Relaxed structures: B4N2PAs

Films of B4N2PAs with (11-20) faces were cut to different thicknesses. Each has the bulk's composition, and bare surfaces. The in-plane lattice was held at the bulk's, and all atoms relaxed.

The (11-20) surface of B4N2PAs (P3m1), 4.4 Å film, relaxed in PBE (VASP):
24
Lattice="9.9123 0 0 0 5.1163 0 0 0 15.9539" pbc="T T F"
As 3.186 0.951 6.07
P 8.129 0.908 6.225
N 0.688 4.39 6.74
N 5.745 4.389 6.746
B 7.18 4.446 6.695
B 2.113 4.471 6.657
B 5.051 0.579 6.933
B 9.897 0.575 6.932
B 2.217 1.48 7.977
N 0.667 1.602 7.977
N 5.71 1.617 7.977
B 7.284 1.556 7.977
As 3.139 3.322 7.977
P 8.092 3.342 7.977
B 0.157 3.529 7.977
B 5.224 3.528 7.977
B 5.051 0.579 9.021
B 9.897 0.575 9.022
N 0.688 4.39 9.213
N 5.745 4.389 9.208
B 7.18 4.446 9.259
B 2.113 4.471 9.297
P 8.129 0.908 9.729
As 3.186 0.951 9.884

The (11-20) surface of B4N2PAs (P3m1), 5.9 Å film, relaxed in PBE (VASP) (doubtful: the cells may differ in a second way, such as a distortion that only some of them made, so their differences needn't come from the stated change):
32
Lattice="9.9123 0 0 0 5.1163 0 0 0 17.4308" pbc="T T F"
As 3.204 0.64 4.561
P 8.162 0.64 4.75
B 0.02 0.64 5.507
B 5.034 0.64 5.491
N 0.713 1.919 5.709
B 2.177 1.918 5.71
N 5.719 1.918 5.717
B 7.187 1.918 5.715
N 0.713 4.477 5.709
B 2.177 4.477 5.71
N 5.719 4.477 5.717
B 7.187 4.477 5.715
B 0.02 3.198 5.913
B 5.034 3.198 5.939
P 8.165 3.198 6.677
As 3.2 3.198 6.861
As 3.2 0.64 10.57
P 8.165 0.64 10.754
B 0.02 0.64 11.518
B 5.034 0.64 11.491
N 0.713 1.919 11.721
B 2.177 1.919 11.721
N 5.719 1.919 11.714
B 7.187 1.919 11.715
N 0.713 4.477 11.721
B 2.177 4.477 11.721
N 5.719 4.477 11.714
B 7.187 4.476 11.715
B 0.02 3.198 11.923
B 5.034 3.198 11.94
P 8.162 3.198 12.681
As 3.204 3.198 12.869

The (11-20) surface of B4N2PAs (P3m1), 7.4 Å film, relaxed in PBE (VASP) (doubtful: the cells may differ in a second way, such as a distortion that only some of them made, so their differences needn't come from the stated change):
40
Lattice="9.9123 0 0 0 5.1163 0 0 0 18.9078" pbc="T T F"
As 3.182 0.958 5.951
P 8.128 0.918 6.206
B 2.11 4.555 6.684
B 7.172 4.508 6.778
N 0.687 4.452 6.948
N 5.743 4.456 6.982
B 5.012 0.622 7.052
B 9.867 0.612 7.061
B 2.215 1.563 7.808
As 3.125 3.335 7.833
B 7.279 1.625 7.891
P 8.089 3.342 7.914
N 0.636 1.653 8.043
N 5.668 1.674 8.055
B 0.161 3.463 8.066
B 5.206 3.456 8.077
As 3.097 0.778 9.454
P 8.057 0.8 9.454
B 0.15 0.909 9.454
B 5.193 0.929 9.454
N 0.649 4.128 9.454
B 2.232 4.103 9.454
N 5.679 4.131 9.454
B 7.284 4.168 9.454
B 0.161 3.463 10.842
B 5.206 3.456 10.831
N 0.636 1.653 10.865
N 5.668 1.674 10.853
B 7.279 1.625 11.016
P 8.089 3.342 10.993
B 2.215 1.563 11.1
As 3.125 3.335 11.075
B 9.867 0.612 11.847
B 5.012 0.622 11.856
N 5.743 4.456 11.926
N 0.687 4.452 11.96
B 7.172 4.508 12.13
B 2.11 4.555 12.224
P 8.128 0.918 12.701
As 3.182 0.958 12.957
